Relaxed structures: BaSi

Biaxial strain was applied to BaSi in the (001) plane. Positive strain is tensile. The atoms and the rest of the lattice relaxed, so that the only stress is the imposed one.

BaSi (Cmcm), -3% biaxial strain in the (001) plane, relaxed in PBEsol (VASP):
{"group": "Cmcm", "cell": {"a": 4.831, "b": 11.604, "c": 4.146}, "sites": [["Ba", "4c", 0, 0.356, 0.25], ["Si", "4c", 0, 0.058, 0.25]]}

BaSi (Cmcm), -1.5% biaxial strain in the (001) plane, relaxed in PBEsol (VASP):
{"group": "Cmcm", "cell": {"a": 4.906, "b": 11.783, "c": 4.117}, "sites": [["Ba", "4c", 0, 0.3575, 0.25], ["Si", "4c", 0, 0.058, 0.25]]}

BaSi (Cmcm), +1.5% biaxial strain in the (001) plane, relaxed in PBEsol (VASP):
{"group": "Cmcm", "cell": {"a": 5.055, "b": 12.142, "c": 4.064}, "sites": [["Ba", "4c", 0, 0.3603, 0.25], ["Si", "4c", 0, 0.0577, 0.25]]}

BaSi (Cmcm), +3% biaxial strain in the (001) plane, relaxed in PBEsol (VASP):
{"group": "Cmcm", "cell": {"a": 5.13, "b": 12.322, "c": 4.042}, "sites": [["Ba", "4c", 0, 0.3617, 0.25], ["Si", "4c", 0, 0.0574, 0.25]]}

BaSi (Cmcm), +3% biaxial strain in the (001) plane, other dimensions held, relaxed in PBEsol (VASP):
{"group": "Cmcm", "cell": {"a": 5.13, "b": 12.322, "c": 4.089}, "sites": [["Ba", "4c", 0, 0.3623, 0.25], ["Si", "4c", 0, 0.0572, 0.25]]}
